Relaxed structures: Ba6NO3F2

One point defect at a time was put into Ba6NO3F2: O vacancy (site 1 of 2); Ba vacancy (site 2 of 2). The perfect cell has 36 atoms. Its lattice was held, and the atoms relaxed.

Ba6NO3F2 (C2/m), relaxed in PBEsol:
{"group": "C2/m", "cell": {"a": 6.751, "b": 11.736, "c": 6.781, "beta": 109.82}, "sites": [["Ba", "4i", 0.239, 0.5, 0.2472], ["Ba", "8j", 0.246, 0.3402, 0.7632], ["F", "4h", 0, 0.17, 0.5], ["N", "2d", 0, 0.5, 0.5], ["O", "2a", 0, 0, 0], ["O", "4g", 0, 0.3421, 0]]}

Ba6NO3F2 (C2/m), relaxed in r2SCAN+D4:
{"group": "C2/m", "cell": {"a": 6.805, "b": 11.822, "c": 6.837, "beta": 109.75}, "sites": [["Ba", "4i", 0.2382, 0.5, 0.2468], ["Ba", "8j", 0.2463, 0.34, 0.7628], ["F", "4h", 0, 0.1694, 0.5], ["N", "2d", 0, 0.5, 0.5], ["O", "2a", 0, 0, 0], ["O", "4g", 0, 0.3409, 0]]}

A neutral O vacancy (site 1 of 2) in Ba6NO3F2 (C2/m), 36-atom cell, relaxed in r2SCAN:
{"group": "C2/m", "cell": {"a": 13.085, "b": 11.853, "c": 11.187, "beta": 115.58}, "sites": [["Ba", "4i", 0.0098, 0, 0.2676], ["Ba", "4i", 0.1625, 0.5, 0.0759], ["Ba", "4i", 0.168, 0.5, 0.5855], ["Ba", "8j", 0.0044, 0.3392, 0.2422], ["Ba", "8j", 0.1708, 0.1608, 0.5784], ["Ba", "8j", 0.1722, 0.1636, 0.0985], ["F", "4h", 0, 0.3294, 0.5], ["F", "8j", 0.1638, 0.1661, 0.8332], ["N", "2c", 0, 0, 0.5], ["N", "4i", 0.1665, 0.5, 0.8301], ["O", "4g", 0, 0.3426, 0], ["O", "4i", 0.1667, 0.5, 0.3311], ["O", "8j", 0.1705, 0.1599, 0.3373]]}

A neutral O vacancy (site 1 of 2) in Ba6NO3F2 (C2/m), 36-atom cell, relaxed in PBEsol:
{"group": "C2/m", "cell": {"a": 12.939, "b": 11.736, "c": 11.072, "beta": 115.6}, "sites": [["Ba", "4i", 0.0089, 0, 0.2677], ["Ba", "4i", 0.1628, 0.5, 0.0765], ["Ba", "4i", 0.1679, 0.5, 0.5853], ["Ba", "8j", 0.0042, 0.3392, 0.2419], ["Ba", "8j", 0.1712, 0.1611, 0.5784], ["Ba", "8j", 0.172, 0.1639, 0.0988], ["F", "4h", 0, 0.3291, 0.5], ["F", "8j", 0.1649, 0.1674, 0.8338], ["N", "2c", 0, 0, 0.5], ["N", "4i", 0.1683, 0.5, 0.831], ["O", "4g", 0, 0.343, 0], ["O", "4i", 0.1666, 0.5, 0.3311], ["O", "8j", 0.1697, 0.1589, 0.3366]]}

A neutral O vacancy (site 1 of 2) in Ba6NO3F2 (C2/m), 36-atom cell, relaxed in r2SCAN+D4:
{"group": "C2/m", "cell": {"a": 13.053, "b": 11.822, "c": 11.158, "beta": 115.58}, "sites": [["Ba", "4i", 0.0097, 0, 0.2675], ["Ba", "4i", 0.1626, 0.5, 0.076], ["Ba", "4i", 0.1679, 0.5, 0.5854], ["Ba", "8j", 0.0043, 0.3391, 0.2424], ["Ba", "8j", 0.1709, 0.161, 0.5787], ["Ba", "8j", 0.1718, 0.1637, 0.0982], ["F", "4h", 0, 0.3293, 0.5], ["F", "8j", 0.1637, 0.1661, 0.8334], ["N", "2c", 0, 0, 0.5], ["N", "4i", 0.1666, 0.5, 0.8302], ["O", "4g", 0, 0.3421, 0], ["O", "4i", 0.1667, 0.5, 0.3311], ["O", "8j", 0.1704, 0.16, 0.3373]]}

A neutral Ba vacancy (site 2 of 2) in Ba6NO3F2 (C2/m), 36-atom cell, relaxed in r2SCAN:
35
Lattice="1.0969 -5.9263 6.45 1.0969 5.9263 6.45 -9.1382 0 6.4534" pbc="T T T"
Ba 0.124 -0.062 4.795
Ba -3.517 -1.888 4.934
Ba -6.747 0.044 4.874
Ba -3.527 1.901 4.99
O -5.757 -1.892 6.439
O -2.328 0.02 6.433
O 0.796 -1.867 6.543
O -5.554 1.694 6.588
Ba -7.912 -1.875 8.017
Ba -1.209 -1.897 7.991
Ba -1.113 1.865 7.963
Ba -4.54 -3.964 8.105
Ba -4.723 -0.079 8.203
N -7.063 0.258 9.435
F -0.109 -3.911 9.691
F -3.306 -2.011 9.733
N -0.068 0.056 9.72
F -3.487 1.998 9.688
F -0.048 3.904 9.658
F -6.853 3.957 9.671
N -3.444 5.861 9.673
Ba 1.022 -1.907 11.342
Ba -2.281 0.014 11.349
Ba 1.084 1.902 11.34
Ba -5.81 1.771 11.375
O -1.205 -1.878 12.9
O -8.033 1.859 12.871
O -1.201 1.874 12.926
O -4.519 0.239 13.111
Ba -6.79 -3.934 14.26
Ba -3.494 -1.847 14.356
Ba -6.987 -0.1 14.37
Ba -0.145 0.013 14.497
F -5.882 1.821 15.991
O -6.93 -0.044 19.285

A neutral Ba vacancy (site 2 of 2) in Ba6NO3F2 (C2/m), 36-atom cell, relaxed in PBEsol:
35
Lattice="1.0821 -5.8678 6.3782 1.0821 5.8678 6.3782 -9.0447 0 6.3868" pbc="T T T"
Ba 0.113 -0.059 4.738
Ba -6.684 0.042 4.821
Ba -3.486 -1.87 4.882
Ba -3.495 1.88 4.941
O -5.703 -1.861 6.364
O -2.308 0.023 6.357
O 0.777 -1.827 6.471
O -5.502 1.661 6.517
Ba -7.829 -1.856 7.932
Ba -1.206 -1.876 7.905
Ba -1.101 1.846 7.873
Ba -4.489 -3.927 8.017
Ba -4.675 -0.084 8.119
N -6.993 0.261 9.325
F -0.119 -3.865 9.586
F -3.278 -1.996 9.641
N -0.07 0.06 9.618
F -3.457 1.984 9.581
F -6.785 3.91 9.568
F -0.051 3.857 9.552
N -3.415 5.796 9.561
Ba 1.003 -1.891 11.217
Ba -2.263 0.016 11.223
Ba 1.067 1.882 11.218
Ba -5.757 1.751 11.251
O -7.955 1.83 12.73
O -7.946 5.819 12.698
O -1.197 -1.849 12.759
O -1.189 1.842 12.787
O -4.475 0.238 12.972
Ba -6.722 -3.891 14.097
Ba -3.459 -1.828 14.199
Ba -6.916 -0.099 14.221
Ba -0.141 0.012 14.341
F -5.827 1.812 15.819

A neutral Ba vacancy (site 2 of 2) in Ba6NO3F2 (C2/m), 36-atom cell, relaxed in r2SCAN+D4:
35
Lattice="1.0943 -5.9108 6.4343 1.0943 5.9108 6.4343 -9.1136 0 6.4372" pbc="T T T"
Ba 0.123 -0.061 4.782
Ba -3.505 -1.885 4.92
Ba -6.73 0.046 4.861
Ba -3.516 1.897 4.976
O -5.742 -1.889 6.421
O -2.322 0.02 6.417
O 0.795 -1.865 6.525
O -5.539 1.693 6.572
Ba -1.113 1.862 7.944
Ba -7.892 -1.874 7.998
Ba -1.207 -1.893 7.973
Ba -4.528 -3.952 8.087
Ba -4.71 -0.082 8.185
N -7.044 0.257 9.413
F -6.833 3.946 9.65
F -0.049 3.893 9.634
N -3.434 5.845 9.647
F -0.105 -3.901 9.665
F -3.303 -2.006 9.715
N -0.067 0.055 9.695
F -3.477 1.995 9.66
Ba 1.023 -1.904 11.313
Ba -2.277 0.014 11.321
Ba -5.792 1.769 11.345
Ba 1.083 1.899 11.311
O -8.011 1.858 12.841
O -8.004 5.865 12.805
O -1.2 -1.875 12.867
O -1.198 1.871 12.894
O -4.508 0.237 13.077
Ba -6.774 -3.921 14.224
Ba -3.486 -1.845 14.319
Ba -6.966 -0.101 14.334
Ba -0.141 0.013 14.461
F -5.864 1.819 15.954
